Relaxed structures: Nb5P6

Biaxial strain was applied to Nb5P6 in the (0001) plane. Positive strain is tensile. The atoms and the rest of the lattice relaxed, so that the only stress is the imposed one.

Nb5P6 (P63/mcm), -1.5% biaxial strain in the (0001) plane, relaxed in PBEsol (Quantum ESPRESSO):
{"group": "P6_3/mcm", "cell": {"a": 5.918, "c": 11.683}, "sites": [["Nb", "4d", "1/3", "2/3", 0], ["Nb", "6g", 0, 0.3441, 0.25], ["P", "12k", 0, 0.3068, 0.6182]]}

Nb5P6 (P63/mcm), -0.75% biaxial strain in the (0001) plane, relaxed in PBEsol (Quantum ESPRESSO):
{"group": "P6_3/mcm", "cell": {"a": 5.963, "c": 11.609}, "sites": [["Nb", "4d", "1/3", "2/3", 0], ["Nb", "6g", 0, 0.3435, 0.25], ["P", "12k", 0, 0.3085, 0.6185]]}

Nb5P6 (P63/mcm), +0.75% biaxial strain in the (0001) plane, relaxed in PBEsol (Quantum ESPRESSO):
{"group": "P6_3/mcm", "cell": {"a": 6.053, "c": 11.466}, "sites": [["Nb", "4d", "1/3", "2/3", 0], ["Nb", "6g", 0, 0.3422, 0.25], ["P", "12k", 0, 0.312, 0.6191]]}

Nb5P6 (P63/mcm), +1.5% biaxial strain in the (0001) plane, relaxed in PBEsol (Quantum ESPRESSO):
{"group": "P6_3/mcm", "cell": {"a": 6.098, "c": 11.384}, "sites": [["Nb", "4d", "1/3", "2/3", 0], ["Nb", "6g", 0, 0.3418, 0.25], ["P", "12k", 0, 0.3135, 0.6193]]}

Nb5P6 (P63/mcm), +1.5% biaxial strain in the (0001) plane, other dimensions held, relaxed in PBEsol (Quantum ESPRESSO):
{"group": "P6_3/mcm", "cell": {"a": 6.098, "c": 11.533}, "sites": [["Nb", "4d", "1/3", "2/3", 0], ["Nb", "6g", 0, 0.3402, 0.25], ["P", "12k", 0, 0.3154, 0.6199]]}
